Relaxed structures: Fe3Co2Pt3Ni4

In Fe3Co2Pt3Ni4, one Ni atom in 16 (next to 4 Fe, 2 Ni and 6 Pt) was replaced by Ga or Pd. All runs used one cell of 48 atoms, in which the atoms and the lattice relaxed.

Fe3Co2Pt3Ni4 (Pmm2), spin-polarized, relaxed in r2SCAN:
{"group": "Pmm2", "cell": {"a": 3.647, "b": 3.715, "c": 10.865}, "sites": [["Co", "1d", 0.5, 0.5, 0.1797], ["Co", "1d", 0.5, 0.5, 0.4998], ["Fe", "1b", 0, 0.5, 0.0024], ["Fe", "1b", 0, 0.5, 0.3485], ["Fe", "1b", 0, 0.5, 0.6494], ["Ni", "1a", 0, 0, 0.501], ["Ni", "1a", 0, 0, 0.8194], ["Ni", "1c", 0.5, 0, 0.3478], ["Ni", "1c", 0.5, 0, 0.6542], ["Pt", "1a", 0, 0, 0.1821], ["Pt", "1c", 0.5, 0, 0.9984], ["Pt", "1d", 0.5, 0.5, 0.8172]]}

Fe3Co2Pt3Ni4 (Pmm2), spin-polarized, relaxed in PBEsol:
{"group": "Pmm2", "cell": {"a": 3.615, "b": 3.682, "c": 10.75}, "sites": [["Co", "1c", 0.5, 0, 0.1787], ["Co", "1c", 0.5, 0, 0.4999], ["Fe", "1a", 0, 0, 0.003], ["Fe", "1a", 0, 0, 0.3476], ["Fe", "1a", 0, 0, 0.65], ["Ni", "1b", 0, 0.5, 0.5003], ["Ni", "1b", 0, 0.5, 0.8201], ["Ni", "1d", 0.5, 0.5, 0.3472], ["Ni", "1d", 0.5, 0.5, 0.6532], ["Pt", "1b", 0, 0.5, 0.1822], ["Pt", "1c", 0.5, 0, 0.8182], ["Pt", "1d", 0.5, 0.5, 0.9996]]}

Ga substituting for Ni (next to 4 Fe, 2 Ni and 6 Pt) in Fe3Co2Pt3Ni4 (Pmm2), 1 in 16, spin-polarized, relaxed in r2SCAN:
{"group": "Fmm2", "cell": {"a": 7.457, "b": 14.502, "c": 21.913}, "sites": [["Co", "16e", 0.2498, 0.125, 0.1601], ["Co", "16e", 0.2499, 0.1254, 0.5004], ["Fe", "8b", 0.25, 0.25, 0.076], ["Fe", "8b", 0.25, 0.25, 0.2481], ["Fe", "8b", 0.25, 0.25, 0.4258], ["Fe", "8d", 0.2427, 0, 0.4275], ["Fe", "8d", 0.2453, 0, 0.2455], ["Fe", "8d", 0.2496, 0, 0.0757], ["Ga", "4a", 0, 0, 0.8402], ["Ni", "4a", 0, 0, 0.3402], ["Ni", "4a", 0, 0, 0.5003], ["Ni", "4a", 0, 0, 0.999], ["Ni", "8c", 0, 0.125, 0.076], ["Ni", "8c", 0, 0.1252, 0.5761], ["Ni", "8c", 0, 0.1255, 0.4232], ["Ni", "8c", 0, 0.127, 0.9237], ["Ni", "8c", 0, 0.2496, 0.8408], ["Ni", "8c", 0, 0.2499, 0.5001], ["Pt", "4a", 0, 0, 0.1584], ["Pt", "4a", 0, 0, 0.6585], ["Pt", "8c", 0, 0.1253, 0.7501], ["Pt", "8c", 0, 0.1257, 0.2509], ["Pt", "8c", 0, 0.2499, 0.6585], ["Pt", "16e", 0.2489, 0.1249, 0.3414]]}

Ga substituting for Ni (next to 4 Fe, 2 Ni and 6 Pt) in Fe3Co2Pt3Ni4 (Pmm2), 1 in 16, spin-polarized, relaxed in PBEsol:
{"group": "Fmm2", "cell": {"a": 7.391, "b": 14.432, "c": 21.585}, "sites": [["Co", "16e", 0.2499, 0.1251, 0.6605], ["Co", "16e", 0.25, 0.1253, 0.0003], ["Fe", "8b", 0.25, 0.25, 0.0764], ["Fe", "8b", 0.25, 0.25, 0.2479], ["Fe", "8b", 0.25, 0.25, 0.4254], ["Fe", "8d", 0.243, 0, 0.427], ["Fe", "8d", 0.2456, 0, 0.2456], ["Fe", "8d", 0.2496, 0, 0.0761], ["Ga", "4a", 0, 0, 0.8408], ["Ni", "4a", 0, 0, 0.3399], ["Ni", "4a", 0, 0, 0.5006], ["Ni", "4a", 0, 0, 0.9998], ["Ni", "8c", 0, 0.1251, 0.0763], ["Ni", "8c", 0, 0.1251, 0.4238], ["Ni", "8c", 0, 0.1253, 0.5766], ["Ni", "8c", 0, 0.1259, 0.9244], ["Ni", "8c", 0, 0.2494, 0.8399], ["Ni", "8c", 0, 0.2497, 0.5002], ["Pt", "4a", 0, 0, 0.1586], ["Pt", "4a", 0, 0, 0.6585], ["Pt", "8c", 0, 0.125, 0.7494], ["Pt", "8c", 0, 0.1255, 0.2501], ["Pt", "8c", 0, 0.2498, 0.1585], ["Pt", "16e", 0.2484, 0.1253, 0.3409]]}

Pd substituting for Ni (next to 4 Fe, 2 Ni and 6 Pt) in Fe3Co2Pt3Ni4 (Pmm2), 1 in 16, spin-polarized, relaxed in r2SCAN:
{"group": "Fmm2", "cell": {"a": 7.448, "b": 14.69, "c": 21.697}, "sites": [["Co", "16e", 0.2498, 0.1249, 0.6596], ["Co", "16e", 0.2499, 0.1248, 0.5005], ["Fe", "8b", 0.25, 0.25, 0.0757], ["Fe", "8b", 0.25, 0.25, 0.2482], ["Fe", "8b", 0.25, 0.25, 0.4263], ["Fe", "8d", 0.2445, 0, 0.4258], ["Fe", "8d", 0.2491, 0, 0.2479], ["Fe", "8d", 0.2495, 0, 0.0757], ["Ni", "4a", 0, 0, 0.34], ["Ni", "4a", 0, 0, 0.5002], ["Ni", "4a", 0, 0, 0.9987], ["Ni", "8c", 0, 0.1245, 0.0758], ["Ni", "8c", 0, 0.1246, 0.5763], ["Ni", "8c", 0, 0.1251, 0.4237], ["Ni", "8c", 0, 0.1277, 0.9238], ["Ni", "8c", 0, 0.2492, 0.8402], ["Ni", "8c", 0, 0.2494, 0.5003], ["Pd", "4a", 0, 0, 0.8415], ["Pt", "4a", 0, 0, 0.1586], ["Pt", "4a", 0, 0, 0.6591], ["Pt", "8c", 0, 0.1248, 0.2501], ["Pt", "8c", 0, 0.127, 0.7497], ["Pt", "8c", 0, 0.2495, 0.1582], ["Pt", "16e", 0.2458, 0.1283, 0.3415]]}

Pd substituting for Ni (next to 4 Fe, 2 Ni and 6 Pt) in Fe3Co2Pt3Ni4 (Pmm2), 1 in 16, spin-polarized, relaxed in PBEsol:
{"group": "Fmm2", "cell": {"a": 7.383, "b": 14.537, "c": 21.501}, "sites": [["Co", "16e", 0.2499, 0.1249, 0.6602], ["Co", "16e", 0.2499, 0.1248, 0.5004], ["Fe", "8b", 0.25, 0.25, 0.0761], ["Fe", "8b", 0.25, 0.25, 0.2479], ["Fe", "8b", 0.25, 0.25, 0.4259], ["Fe", "8d", 0.2445, 0, 0.4256], ["Fe", "8d", 0.2489, 0, 0.2476], ["Fe", "8d", 0.2495, 0, 0.0761], ["Ni", "4a", 0, 0, 0.3396], ["Ni", "4a", 0, 0, 0.5005], ["Ni", "4a", 0, 0, 0.999], ["Ni", "8c", 0, 0.1245, 0.0762], ["Ni", "8c", 0, 0.1247, 0.5766], ["Ni", "8c", 0, 0.1252, 0.4241], ["Ni", "8c", 0, 0.1278, 0.9243], ["Ni", "8c", 0, 0.249, 0.8399], ["Ni", "8c", 0, 0.2494, 0.5006], ["Pd", "4a", 0, 0, 0.8411], ["Pt", "4a", 0, 0, 0.1586], ["Pt", "4a", 0, 0, 0.659], ["Pt", "8c", 0, 0.125, 0.2495], ["Pt", "8c", 0, 0.1268, 0.7492], ["Pt", "8c", 0, 0.2495, 0.1583], ["Pt", "16e", 0.2455, 0.1281, 0.3409]]}
